Relaxed structures: W2MoO9

A uniaxial stress strained W2MoO9 along [100]. Positive strain is tensile. Indices refer to the conventional cell of the ordered crystal (Cmmm). On the hexagonal axes of the simpler crystal in which Mo and W aren't told apart, [100] is of the type <11-20>. The atoms and the rest of the lattice relaxed, so that the only stress is the imposed one.

W2MoO9 (Cmmm), -2% uniaxial strain along [100], relaxed in PBE (VASP):
{"group": "Cmmm", "cell": {"a": 7.31, "b": 12.95, "c": 3.833}, "sites": [["Mo", "2b", 0, 0.5, 0], ["O", "2c", 0, 0.5, 0.5], ["O", "4f", 0.25, 0.25, 0.5], ["O", "4i", 0, 0.2116, 0], ["O", "8p", 0.1786, 0.3926, 0], ["W", "4e", 0.25, 0.25, 0]]}

W2MoO9 (Cmmm), -1% uniaxial strain along [100], relaxed in PBE (VASP):
{"group": "Cmmm", "cell": {"a": 7.385, "b": 12.92, "c": 3.831}, "sites": [["Mo", "2b", 0, 0.5, 0], ["O", "2c", 0, 0.5, 0.5], ["O", "4f", 0.25, 0.25, 0.5], ["O", "4i", 0, 0.213, 0], ["O", "8p", 0.1779, 0.3927, 0], ["W", "4e", 0.25, 0.25, 0]]}

W2MoO9 (Cmmm), +1% uniaxial strain along [100], relaxed in PBE (VASP):
{"group": "Cmmm", "cell": {"a": 7.534, "b": 12.862, "c": 3.828}, "sites": [["Mo", "2b", 0, 0.5, 0], ["O", "2c", 0, 0.5, 0.5], ["O", "4f", 0.25, 0.25, 0.5], ["O", "4i", 0, 0.2151, 0], ["O", "8p", 0.1763, 0.3929, 0], ["W", "4e", 0.25, 0.25, 0]]}

W2MoO9 (Cmmm), +2% uniaxial strain along [100], relaxed in PBE (VASP):
{"group": "Cmmm", "cell": {"a": 7.609, "b": 12.834, "c": 3.826}, "sites": [["Mo", "2b", 0, 0.5, 0], ["O", "2c", 0, 0.5, 0.5], ["O", "4f", 0.25, 0.25, 0.5], ["O", "4i", 0, 0.2159, 0], ["O", "8p", 0.1755, 0.3929, 0], ["W", "4e", 0.25, 0.25, 0]]}

W2MoO9 (Cmmm), +2% uniaxial strain along [100], other dimensions held, relaxed in PBE (VASP):
{"group": "Cmmm", "cell": {"a": 7.609, "b": 12.891, "c": 3.829}, "sites": [["Mo", "2b", 0, 0.5, 0], ["O", "2c", 0, 0.5, 0.5], ["O", "4f", 0.25, 0.25, 0.5], ["O", "4i", 0, 0.2161, 0], ["O", "8p", 0.175, 0.3926, 0], ["W", "4e", 0.25, 0.25, 0]]}
